CsNiZn3F9 (P-6c2)

The starting structure is that of RbBe3ZnF9 (P-6c2), with Zn replaced by Ni, Rb replaced by Cs, and Be replaced by Zn.

VASP relaxed the atoms and the lattice in PBE+U, with PBE PAW potentials (F, Ni_pv, Zn, Cs_sv), a 520 eV cutoff, Gaussian smearing of 0.05 eV, U = 6.2 eV on Ni d and 4×4×2 k-points along the computed cell's own vectors. r2SCAN was run once at that geometry, with no U, from the same starting spins. The spins are collinear and spin–orbit coupling is left out, so no moment has an orbital part. An atom's moment is the part within a sphere round it, so the atoms' moments needn't add up to the cell's. In a test, such moments on V to Ni lay typically 0.2 to 0.4 μB from measured ordered moments. In a test, a search of spin orders like the one below ended with antiparallel spins for three in four known antiferromagnets, and with parallel ones for seven in eight ferromagnets.

Computing times, on virtual CPUs of a shared server
Method | k-points | Work | Runs | Total CPU time
PBE+U (VASP) | 4×4×2 | 1 cell of 28 atoms, relaxed | 3 | 2.2 h
r2SCAN (VASP) | 4×4×2 | 1 cell of 28 atoms, fixed geometry | 1 | 2.2 h
A total includes any relaxation, mostly from another method's geometry, and further runs for band edges, spin states, other properties or references, whose cells and meshes can differ.

The PBE+U formation energy is against the pure elements, each relaxed by the same method but with no U on Ni. It includes the fitted corrections of Wang et al. (2021) that the Materials Project uses: −0.462 eV for each F and −2.541 eV for each Ni. In a test on known compounds, such values lay typically 0.05 eV per atom from measured enthalpies, and over 0.18 in one case of ten. It doesn't show whether the crystal is stable against other compounds.

The crystal is hexagonal (P-6c2). Its 28-atom cell in JSON:
{"lattice_angstrom": [[7.4675, 0.0, 0.0], [-3.7337, 6.467, 0.0], [0.0, 0.0, 11.0788]], "species": ["F", "F", "F", "F", "F", "F", "F", "F", "F", "F", "F", "F", "F", "F", "F", "F", "F", "F", "Ni", "Ni", "Zn", "Zn", "Zn", "Zn", "Zn", "Zn", "Cs", "Cs"], "fractional": [[0.4369, 0.3154, 0.6059], [0.8784, 0.5631, 0.6059], [0.6846, 0.1216, 0.6059], [0.6846, 0.5631, 0.3941], [0.6075, 0.8556, 0.25], [0.2481, 0.3925, 0.25], [0.1444, 0.7519, 0.25], [0.1444, 0.3925, 0.75], [0.2481, 0.8556, 0.75], [0.6075, 0.7519, 0.75], [0.6846, 0.5631, 0.1059], [0.8784, 0.3154, 0.3941], [0.4369, 0.1216, 0.3941], [0.4369, 0.1216, 0.1059], [0.8784, 0.3154, 0.1059], [0.4369, 0.3154, 0.8941], [0.8784, 0.5631, 0.8941], [0.6846, 0.1216, 0.8941], [0.6667, 0.3333, 0.5], [0.6667, 0.3333, 0.0], [0.5448, 0.5638, 0.25], [0.5448, 0.9809, 0.75], [0.0191, 0.5638, 0.75], [0.4362, 0.4552, 0.75], [0.4362, 0.9809, 0.25], [0.0191, 0.4552, 0.25], [0.0, 0.0, 0.5], [0.0, 0.0, 0.0]]}

Spin moments in μB, in the same order of atoms:
PBE+U: 0.02 0.02 0.02 0.02 0.00 0.00 0.00 0.00 0.00 0.00 0.02 0.02 0.02 0.02 0.02 0.02 0.02 0.02 1.84 1.84 0.00 0.00 0.00 0.00 0.00 0.00 0.00 0.00
r2SCAN: 0.03 0.03 0.03 0.03 0.00 0.00 0.00 0.00 0.00 0.00 0.03 0.03 0.03 0.03 0.03 0.03 0.03 0.03 1.77 1.77 0.00 0.00 0.00 0.00 0.00 0.00 0.00 0.00

Property | Method and value
Net spin moment of the 28-atom cell | PBE+U gives 4.00 μB, r2SCAN gives 4.00 μB
Formation energy | PBE+U gives −2.595 eV/atom
Volume | PBE+U gives 19.11 Å³ per atom

In PBE+U the state given has parallel spins, and a gap at the computed k-points. Its spins started with sizes of 3 μB on Ni. The crystal was first relaxed from a start with parallel spins, and one other pattern of signs was then tried at that geometry. The first state is the one given. The other had antiparallel spins that cancel, and lay within 1 meV per atom of Ni of it, above or below. So small a difference leaves the true order open. The relaxation kept the symmetry of the atoms and their starting spins. Any distortions of under 0.02 Å were then averaged out.